Relaxed structures: NaLiMn2O4

The amount of Ni in NaLiMn2O4 was varied, by putting it in place of one Mn atom (site 2 of 2) in cells of 32 and 16 atoms. In each cell the atoms and the lattice relaxed.

Ni substituting for Mn (site 2 of 2) in NaLiMn2O4 (Pmm2), 12.5% Ni, spin-polarized, relaxed in PBEsol (VASP):
{"group": "Fmm2", "cell": {"a": 9.383, "b": 11.263, "c": 12.036}, "sites": [["Li", "16e", 0.2449, 0.1239, 0.1841], ["Mn", "4a", 0, 0, 0.5618], ["Mn", "8c", 0, 0.2472, 0.0648], ["Mn", "16e", 0.2487, 0.1248, 0.438], ["Na", "4a", 0, 0, 0.3087], ["Na", "4a", 0, 0, 0.8112], ["Na", "8c", 0, 0.2485, 0.81], ["Ni", "4a", 0, 0, 0.0634], ["O", "8b", 0.25, 0.25, 0.0486], ["O", "8b", 0.25, 0.25, 0.3299], ["O", "8c", 0, 0.1222, 0.9586], ["O", "8c", 0, 0.1234, 0.1671], ["O", "8c", 0, 0.1236, 0.6662], ["O", "8c", 0, 0.1262, 0.456], ["O", "8d", 0.2098, 0, 0.5507], ["O", "8d", 0.2498, 0, 0.8312]]}

Ni substituting for Mn (site 2 of 2) in NaLiMn2O4 (Pmm2), 25% Ni, spin-polarized, relaxed in PBEsol (VASP):
16
Lattice="-2.7999 4.6609 0 -2.7999 -4.6609 0 2.7999 0 5.979" pbc="T T T"
O -2.8 -1.975 0.635
O -2.8 1.975 0.635
Mn -2.8 0 0.743
Ni 0 0 0.729
O -4.206 0 1.958
O -1.394 0 1.958
Li -1.4 -2.33 2.201
Li -1.4 2.33 2.201
Na -2.8 0 3.693
Na 0 0 3.677
O 0 -2.313 3.976
O 0 2.313 3.976
Mn -1.4 -2.33 5.271
Mn -1.4 2.33 5.271
O -1.426 0 5.455
O 1.426 0 5.455
